Fe10MnCo (P-1)

This crystal was built from Fe5Co (C2/m) by replacing 50% of the Co by Ni in an ordered pattern, then replacing Ni by Mn.

The DFT code relaxed the cell in r2SCAN, with the DFT code's soft PAW datasets, plane waves to 500 eV, Gaussian smearing of 0.1 eV. A copy was also relaxed with the hybrid HSE06, PBEsol and the machine-learned potential PET-OMat-S.

Computing times, on virtual CPUs of a shared AMD EPYC server
Method | k-points | One run
r2SCAN | 8×6×6 | 4.1 min on 6 CPUs
PBEsol | 8×6×6 | 2.9 min on 2 CPUs
r2SCAN (second run) | 8×6×6 | 1.9 min on 4 CPUs
HISS | 8×6×6 | 4.5 min on 16 CPUs
HSE06 | 8×6×6 | 3.4 min on 16 CPUs
PET-OMat-S | n/a | 1 s on 1 CPU
PBEsol+DMFT (w2dynamics) | 8×6×6 | not given
One run is the wall time to compute the 12-atom cell from scratch, at fixed geometry with those k-points, plus any analysis of its bands, orbitals and charges, which differs between methods. DMFT's k-points and times are for primitive cells, which can have fewer atoms, and one run covers its bands and all the iterations of its loop.

r2SCAN tends to overstate a metal's moments. The formation energy's elemental references include antiferromagnetic fcc Mn. HSE06 tends to make a metal's bands too wide and its moments too large, so a GGA is often nearer to measurement. The density of states is a broadened average over interpolated bands, and can be 20% or more from the value at the Fermi level itself. The spins were started parallel, and another order may lie lower. A review of the runs doubts the volume per atom, density of states, spin moment per atom and formation energy from r2SCAN, as the run may have ended in a false, metastable or unconverged electronic or spin state. A review of the runs doubts the formation energy and density of states from r2SCAN (second run) and HISS, as the result may owe much to the strain of another method's geometry.

The crystal is triclinic (P-1). Its primitive cell in fractional coordinates:
a, b, c = 4.728, 5.694, 6.205 Å; α, β, γ = 103.19°, 69.78°, 72.44°
Fe 0.0016 0.9989 0.9987
Fe 0.9984 0.5011 0.0013
Fe 0.9949 0.8356 0.3347
Fe 0.9939 0.3341 0.3339
Fe 0.0061 0.1659 0.6661
Fe 0.0051 0.6644 0.6653
Fe 0.5002 0.0836 0.8301
Fe 0.5002 0.5816 0.831
Fe 0.4998 0.9184 0.169
Fe 0.4998 0.4164 0.1699
Mn 0.5 0.75 0.5
Co 0.5 0.25 0.5

Property | Method and value
Formation energy (eV/atom) | PBEsol gives 0.024, PET-OMat-S gives 0.012
Spin moment per atom (μB) | HSE06 gives 2.92, PBEsol gives 2.05
Volume per atom (Å³) | PBEsol gives 10.86, PET-OMat-S gives 11.36
Bulk modulus (GPa) | PET-OMat-S gives 154
Density of states within 0.4 eV of E_F (states/eV per atom) | HSE06 gives 0.38, PBEsol gives 1.00

Dynamical mean-field theory (PBEsol+DMFT in w2dynamics; U = 7.3 eV and J = 0.88 eV on Co d; U = 6.6 eV and J = 0.82 eV on Fe d; U = 6 eV and J = 0.76 eV on Mn d) describes the paramagnet at 600 K. Such results depend on U and J. The paramagnet is a bad metal, in which d electrons of Fe and Mn scatter too strongly to form quasiparticles, so it has no mass enhancement. It has unscreened d moments of up to 2.4 μB.

At 0 K, PET-OMat-S finds no imaginary vibration in a supercell of 24 atoms.